Relaxed structures: Nb3MoCN2

In Nb3MoCN2, every Mo atom was replaced by Ti, Ru or W. Each began in the structure of Nb3MoCN2, and the atoms and the lattice relaxed within its symmetry.

Nb3MoCN2 (Imm2), relaxed in PBEsol:
{"group": "Imm2", "cell": {"a": 4.354, "b": 4.359, "c": 8.558}, "sites": [["C", "2b", 0, 0.5, 0.2523], ["Mo", "2b", 0, 0.5, 0.4966], ["N", "2a", 0, 0, 0.9999], ["N", "2b", 0, 0.5, 0.7496], ["Nb", "2a", 0, 0, 0.2493], ["Nb", "2a", 0, 0, 0.7498], ["Nb", "2b", 0, 0.5, 0.0025]]}

Nb3MoCN2 (Imm2), relaxed in r2SCAN+SOC:
{"group": "Imm2", "cell": {"a": 4.388, "b": 4.388, "c": 8.598}, "sites": [["C", "2b", 0, 0.5, 0.2524], ["Mo", "2b", 0, 0.5, 0.4957], ["N", "2a", 0, 0, 0.9996], ["N", "2b", 0, 0.5, 0.7504], ["Nb", "2a", 0, 0, 0.2517], ["Nb", "2a", 0, 0, 0.7468], ["Nb", "2b", 0, 0.5, 0.0034]]}

Nb3MoCN2 (Imm2), relaxed in HSE06:
{"group": "Imm2", "cell": {"a": 4.357, "b": 4.36, "c": 8.54}, "sites": [["C", "2b", 0, 0.5, 0.2477], ["Mo", "2b", 0, 0.5, 0.0038], ["N", "2a", 0, 0, 0.0005], ["N", "2b", 0, 0.5, 0.7495], ["Nb", "2a", 0, 0, 0.2533], ["Nb", "2a", 0, 0, 0.7486], ["Nb", "2b", 0, 0.5, 0.4966]]}

Nb3MoCN2 (Imm2), relaxed in HISS:
{"group": "Imm2", "cell": {"a": 4.344, "b": 4.352, "c": 8.502}, "sites": [["C", "2b", 0, 0.5, 0.2478], ["Mo", "2b", 0, 0.5, 0.0039], ["N", "2a", 0, 0, 0.0005], ["N", "2b", 0, 0.5, 0.7494], ["Nb", "2a", 0, 0, 0.2556], ["Nb", "2a", 0, 0, 0.7462], ["Nb", "2b", 0, 0.5, 0.4965]]}

Nb3TiCN2 (Imm2), relaxed in PBEsol:
{"group": "Imm2", "cell": {"a": 4.342, "b": 4.369, "c": 8.62}, "sites": [["C", "2b", 0, 0.5, 0.254], ["N", "2a", 0, 0, 0.0009], ["N", "2b", 0, 0.5, 0.7438], ["Nb", "2a", 0, 0, 0.2424], ["Nb", "2a", 0, 0, 0.7588], ["Nb", "2b", 0, 0.5, 0.9998], ["Ti", "2b", 0, 0.5, 0.5003]]}

Nb3TiCN2 (Imm2), relaxed in r2SCAN+SOC:
{"group": "Imm2", "cell": {"a": 4.378, "b": 4.406, "c": 8.639}, "sites": [["C", "2b", 0, 0.5, 0.2543], ["N", "2a", 0, 0, 0.0012], ["N", "2b", 0, 0.5, 0.7428], ["Nb", "2a", 0, 0, 0.2454], ["Nb", "2a", 0, 0, 0.7564], ["Nb", "2b", 0, 0.5, 0.9997], ["Ti", "2b", 0, 0.5, 0.5001]]}

Nb3TiCN2 (Imm2), relaxed in HSE06:
{"group": "Imm2", "cell": {"a": 4.354, "b": 4.382, "c": 8.566}, "sites": [["C", "2b", 0, 0.5, 0.2547], ["N", "2a", 0, 0, 0.0013], ["N", "2b", 0, 0.5, 0.7422], ["Nb", "2a", 0, 0, 0.2459], ["Nb", "2a", 0, 0, 0.756], ["Nb", "2b", 0, 0.5, 0.9993], ["Ti", "2b", 0, 0.5, 0.5005]]}

Nb3TiCN2 (Imm2), relaxed in HISS:
{"group": "Imm2", "cell": {"a": 4.346, "b": 4.377, "c": 8.509}, "sites": [["C", "2b", 0, 0.5, 0.2553], ["N", "2a", 0, 0, 0.0015], ["N", "2b", 0, 0.5, 0.7413], ["Nb", "2a", 0, 0, 0.2492], ["Nb", "2a", 0, 0, 0.7532], ["Nb", "2b", 0, 0.5, 0.9989], ["Ti", "2b", 0, 0.5, 0.5005]]}

Nb3RuCN2 (Imm2), relaxed in PBEsol:
{"group": "Imm2", "cell": {"a": 4.312, "b": 4.407, "c": 8.482}, "sites": [["C", "2b", 0, 0.5, 0.2503], ["N", "2a", 0, 0, 0.9957], ["N", "2b", 0, 0.5, 0.7545], ["Nb", "2a", 0, 0, 0.2423], ["Nb", "2a", 0, 0, 0.7466], ["Nb", "2b", 0, 0.5, 0.4993], ["Ru", "2b", 0, 0.5, 0.0113]]}

Nb3RuCN2 (Imm2), relaxed in r2SCAN+SOC:
{"group": "Imm2", "cell": {"a": 4.334, "b": 4.432, "c": 8.559}, "sites": [["C", "2b", 0, 0.5, 0.2526], ["N", "2a", 0, 0, 0.9946], ["N", "2b", 0, 0.5, 0.7554], ["Nb", "2a", 0, 0, 0.2413], ["Nb", "2a", 0, 0, 0.7421], ["Nb", "2b", 0, 0.5, 0.5003], ["Ru", "2b", 0, 0.5, 0.0137]]}

Nb3RuCN2 (Imm2), relaxed in HSE06:
{"group": "Imm2", "cell": {"a": 4.302, "b": 4.393, "c": 8.511}, "sites": [["C", "2b", 0, 0.5, 0.2531], ["N", "2a", 0, 0, 0.9945], ["N", "2b", 0, 0.5, 0.7561], ["Nb", "2a", 0, 0, 0.2417], ["Nb", "2a", 0, 0, 0.7413], ["Nb", "2b", 0, 0.5, 0.5011], ["Ru", "2b", 0, 0.5, 0.0124]]}

Nb3RuCN2 (Imm2), relaxed in HISS:
{"group": "Imm2", "cell": {"a": 4.294, "b": 4.317, "c": 8.604}, "sites": [["C", "2b", 0, 0.5, 0.2561], ["N", "2a", 0, 0, 0.9925], ["N", "2b", 0, 0.5, 0.7598], ["Nb", "2a", 0, 0, 0.2398], ["Nb", "2a", 0, 0, 0.7355], ["Nb", "2b", 0, 0.5, 0.504], ["Ru", "2b", 0, 0.5, 0.0123]]}

Nb3WCN2 (Imm2), relaxed in r2SCAN+SOC:
{"group": "Imm2", "cell": {"a": 4.381, "b": 4.401, "c": 8.563}, "sites": [["C", "2b", 0, 0.5, 0.2538], ["N", "2a", 0, 0, 0.9996], ["N", "2b", 0, 0.5, 0.7483], ["Nb", "2a", 0, 0, 0.2582], ["Nb", "2a", 0, 0, 0.7401], ["Nb", "2b", 0, 0.5, 0.0032], ["W", "2b", 0, 0.5, 0.4968]]}

Nb3WCN2 (Imm2), relaxed in HSE06:
{"group": "Imm2", "cell": {"a": 4.355, "b": 4.371, "c": 8.519}, "sites": [["C", "2b", 0, 0.5, 0.2531], ["N", "2a", 0, 0, 0.9998], ["N", "2b", 0, 0.5, 0.7486], ["Nb", "2a", 0, 0, 0.2571], ["Nb", "2a", 0, 0, 0.7416], ["Nb", "2b", 0, 0.5, 0.0029], ["W", "2b", 0, 0.5, 0.497]]}

Nb3WCN2 (Imm2), relaxed in HISS:
{"group": "Imm2", "cell": {"a": 4.348, "b": 4.361, "c": 8.477}, "sites": [["C", "2b", 0, 0.5, 0.2532], ["N", "2a", 0, 0, 0.9998], ["N", "2b", 0, 0.5, 0.7484], ["Nb", "2a", 0, 0, 0.2611], ["Nb", "2a", 0, 0, 0.7377], ["Nb", "2b", 0, 0.5, 0.0029], ["W", "2b", 0, 0.5, 0.4969]]}
